Relaxed structures: Zr5CN4

Films of Zr5CN4 with (110) faces were cut to different thicknesses. Each has the bulk's composition, and bare surfaces. Indices refer to the conventional cell of the ordered crystal (I4/mmm). On the cubic axes of the simpler crystal in which C and N aren't told apart, (110) is of the type {100}. The in-plane lattice was held at the bulk's, and all atoms relaxed.

The (110) surface of Zr5CN4 (I4/mmm), 4.6 Å film, relaxed in PBE (VASP):
20
Lattice="4.6181 0 0 -2.309 11.5592 0 0 0 15.3075" pbc="T T F"
C 0 0 6.484
N 2.309 2.327 6.523
N 0 4.636 6.489
N 2.309 6.923 6.489
N 0 9.232 6.523
Zr 2.309 0 6.561
Zr 0 2.318 6.588
Zr 2.309 4.643 6.599
Zr 0 6.916 6.599
Zr 2.309 9.241 6.588
Zr 0 0 8.746
Zr 2.309 2.318 8.719
Zr 0 4.643 8.708
Zr 2.309 6.916 8.708
Zr 0 9.241 8.719
C 2.309 0 8.823
N 0 2.327 8.784
N 2.309 4.636 8.819
N 0 6.923 8.819
N 2.309 9.232 8.784

The (110) surface of Zr5CN4 (I4/mmm), 6.9 Å film, relaxed in PBE (VASP):
30
Lattice="4.6181 0 0 -2.309 11.5592 0 0 0 17.6151" pbc="T T F"
C 0 0 6.413
N 0 4.648 6.44
N 2.309 6.911 6.44
N 2.309 2.344 6.465
N 0 9.215 6.465
Zr 2.309 0 6.569
Zr 0 2.303 6.628
Zr 2.309 4.625 6.648
Zr 0 6.934 6.648
Zr 2.309 9.257 6.628
Zr 0 0 8.808
C 2.309 0 8.808
N 0 2.314 8.808
Zr 2.309 2.29 8.808
Zr 0 4.629 8.808
N 2.309 4.61 8.808
N 0 6.949 8.808
Zr 2.309 6.93 8.808
N 2.309 9.246 8.808
Zr 0 9.269 8.808
Zr 2.309 0 11.046
Zr 0 2.303 10.987
Zr 2.309 4.625 10.967
Zr 0 6.934 10.967
Zr 2.309 9.257 10.987
N 2.309 2.344 11.15
N 0 9.215 11.15
C 0 0 11.202
N 0 4.648 11.175
N 2.309 6.911 11.175

The (110) surface of Zr5CN4 (I4/mmm), 9.2 Å film, relaxed in PBE (VASP):
40
Lattice="4.6181 0 0 -2.309 11.5592 0 0 0 19.9226" pbc="T T F"
C 0 0 6.408
N 2.309 2.352 6.511
N 0 4.647 6.496
N 2.309 6.913 6.496
N 0 9.207 6.511
Zr 2.309 0 6.558
Zr 0 2.296 6.622
Zr 2.309 4.621 6.646
Zr 0 6.938 6.646
Zr 2.309 9.263 6.622
C 2.309 0 8.737
N 0 2.325 8.741
N 2.309 9.235 8.741
Zr 0 0 8.838
N 2.309 4.604 8.754
N 0 6.956 8.754
Zr 2.309 2.282 8.866
Zr 0 4.639 8.865
Zr 2.309 6.92 8.865
Zr 0 9.277 8.866
Zr 2.309 0 11.085
Zr 0 2.282 11.057
Zr 2.309 4.639 11.057
Zr 0 6.92 11.057
Zr 2.309 9.277 11.057
C 0 0 11.185
N 2.309 2.325 11.182
N 0 4.604 11.169
N 2.309 6.956 11.169
N 0 9.235 11.182
Zr 2.309 2.296 13.301
Zr 0 4.621 13.276
Zr 2.309 6.938 13.276
Zr 0 9.263 13.301
Zr 0 0 13.365
N 0 2.352 13.411
N 2.309 4.647 13.427
N 0 6.913 13.427
N 2.309 9.207 13.411
C 2.309 0 13.515
